Relaxed structures: NbW2Re4

In NbW2Re4, every Nb atom was replaced by Ti or Ta. Each began in the structure of NbW2Re4, and the atoms and the lattice relaxed within its symmetry.

NbW2Re4 (I4mm), unstable to distortion according to a learned potential, relaxed in SCAN+rVV10 (VASP):
{"group": "I4mm", "cell": {"a": 3.119, "c": 21.911}, "sites": [["Nb", "2a", 0, 0, 0.1414], ["Re", "2a", 0, 0, 0.2869], ["Re", "2a", 0, 0, 0.4263], ["Re", "2a", 0, 0, 0.5687], ["Re", "2a", 0, 0, 0.9996], ["W", "2a", 0, 0, 0.717], ["W", "2a", 0, 0, 0.8601]]}

TiW2Re4 (I4mm), relaxed in PBEsol (VASP):
{"group": "I4mm", "cell": {"a": 3.087, "c": 22.046}, "sites": [["Re", "2a", 0, 0, 0.0029], ["Re", "2a", 0, 0, 0.2842], ["Re", "2a", 0, 0, 0.426], ["Re", "2a", 0, 0, 0.5718], ["Ti", "2a", 0, 0, 0.1418], ["W", "2a", 0, 0, 0.7143], ["W", "2a", 0, 0, 0.859]]}

TiW2Re4 (I4mm), relaxed in SCAN+rVV10 (VASP):
{"group": "I4mm", "cell": {"a": 3.084, "c": 21.931}, "sites": [["Re", "2a", 0, 0, 0.0028], ["Re", "2a", 0, 0, 0.2846], ["Re", "2a", 0, 0, 0.426], ["Re", "2a", 0, 0, 0.5702], ["Ti", "2a", 0, 0, 0.1416], ["W", "2a", 0, 0, 0.7151], ["W", "2a", 0, 0, 0.8598]]}

TaW2Re4 (I4mm), unstable to distortion according to a learned potential, relaxed in PBEsol (VASP):
{"group": "I4mm", "cell": {"a": 3.127, "c": 21.985}, "sites": [["Re", "2a", 0, 0, 0.287], ["Re", "2a", 0, 0, 0.4261], ["Re", "2a", 0, 0, 0.57], ["Re", "2a", 0, 0, 0.9992], ["Ta", "2a", 0, 0, 0.1417], ["W", "2a", 0, 0, 0.7163], ["W", "2a", 0, 0, 0.8596]]}

TaW2Re4 (I4mm), unstable to distortion according to a learned potential, relaxed in SCAN+rVV10 (VASP):
{"group": "I4mm", "cell": {"a": 3.117, "c": 21.889}, "sites": [["Re", "2a", 0, 0, 0.287], ["Re", "2a", 0, 0, 0.4263], ["Re", "2a", 0, 0, 0.5695], ["Re", "2a", 0, 0, 0.9993], ["Ta", "2a", 0, 0, 0.1414], ["W", "2a", 0, 0, 0.7166], ["W", "2a", 0, 0, 0.86]]}
